Relaxed structures: CdNiSe2

Films of CdNiSe2 with (11-20) faces were cut to different thicknesses. Each has the bulk's composition, and bare surfaces. Indices refer to the conventional cell of the ordered crystal (R3m). The in-plane lattice was held at the bulk's, and all atoms relaxed.

The (11-20) surface of CdNiSe2 (R3m), 4.1 Å film, spin-polarized, relaxed in PBE (Quantum ESPRESSO):
8
Lattice="7.0957 0.0097 0 -2.3424 6.647 0 0 0 15.039" pbc="T T F"
Se -0.827 5.667 5.917
Se 3.579 2.338 6.822
Ni 3.161 0.144 7.083
Cd -1.143 3.495 7.33
Cd 0.029 0.172 7.709
Ni 1.989 3.468 7.956
Se 2.408 5.661 8.217
Se 0.344 2.344 9.122

The (11-20) surface of CdNiSe2 (R3m), 6.1 Å film, spin-polarized, relaxed in PBE (Quantum ESPRESSO):
12
Lattice="7.0957 0.0097 0 -2.3424 6.647 0 0 0 17.078" pbc="T T F"
Se -1.014 5.94 6.073
Se 3.456 2.245 6.743
Cd 5.762 3.498 6.761
Ni 3.15 0.048 7.314
Se 0.339 2.555 8.539
Ni 2.57 3.368 8.539
Se 2.501 5.674 8.539
Cd -1.956 6.541 8.539
Ni 3.15 0.048 9.764
Se 3.456 2.245 10.335
Cd 5.762 3.498 10.317
Se -1.014 5.94 11.005

The (11-20) surface of CdNiSe2 (R3m), 8.2 Å film, spin-polarized, relaxed in PBE (Quantum ESPRESSO):
16
Lattice="7.0957 0.0097 0 -2.3424 6.647 0 0 0 19.117" pbc="T T F"
Se -0.76 5.805 5.929
Cd 5.656 3.571 7.03
Se 3.338 2.317 7.117
Ni 3.097 0.077 7.441
Cd 0.187 0.024 8.01
Se 2.468 5.63 8.45
Se 0.208 2.55 8.781
Ni 2.441 3.324 9.004
Ni 1.27 6.647 10.113
Se -0.963 5.874 10.336
Se 3.639 2.307 10.667
Cd -0.984 3.348 11.107
Ni 1.926 3.4 11.676
Se 2.167 5.64 12
Cd 6.827 0.248 12.087
Se 0.411 2.481 13.188
